Relaxed structures: Ti5Nb2N7

The Ti and Nb atoms of Ti5Nb2N7 were arranged in different patterns on the sites that they share. All patterns used one cell of 14 atoms with 7 of these sites, and the atoms and the lattice relaxed.

Ti5Nb2N7 (C2/m), C2/m order with 48% unlike pairs, relaxed in PBE:
{"group": "C2/m", "cell": {"a": 10.101, "b": 3.036, "c": 9.124, "beta": 95.7}, "sites": [["N", "2c", 0, 0, 0.5], ["N", "4i", 0.0777, 0.5, 0.789], ["N", "4i", 0.1431, 0, 0.0674], ["N", "4i", 0.2209, 0.5, 0.3599], ["Nb", "4i", 0.072, 0, 0.2856], ["Ti", "2b", 0, 0.5, 0], ["Ti", "4i", 0.142, 0.5, 0.5711], ["Ti", "4i", 0.2161, 0, 0.8597]]}

Ti5Nb2N7 (C2/m), C2/m order with 38% unlike pairs, relaxed in PBE:
{"group": "C2/m", "cell": {"a": 10.121, "b": 3.034, "c": 9.111, "beta": 95.88}, "sites": [["N", "2b", 0, 0.5, 0], ["N", "4i", 0.0667, 0, 0.2818], ["N", "4i", 0.1335, 0.5, 0.5748], ["N", "4i", 0.2143, 0, 0.8605], ["Nb", "4i", 0.2154, 0.5, 0.3593], ["Ti", "2c", 0, 0, 0.5], ["Ti", "4i", 0.0716, 0.5, 0.7897], ["Ti", "4i", 0.1418, 0, 0.069]]}

Ti5Nb2N7 (C2/m), C2/m order with 33% unlike pairs, relaxed in PBE:
{"group": "C2/m", "cell": {"a": 10.065, "b": 3.034, "c": 9.161, "beta": 95.32}, "sites": [["N", "2c", 0, 0, 0.5], ["N", "4i", 0.0726, 0.5, 0.7888], ["N", "4i", 0.1425, 0, 0.0698], ["N", "4i", 0.2058, 0.5, 0.3436], ["Nb", "4i", 0.151, 0.5, 0.5703], ["Ti", "2b", 0, 0.5, 0], ["Ti", "4i", 0.0703, 0, 0.2781], ["Ti", "4i", 0.214, 0, 0.8605]]}
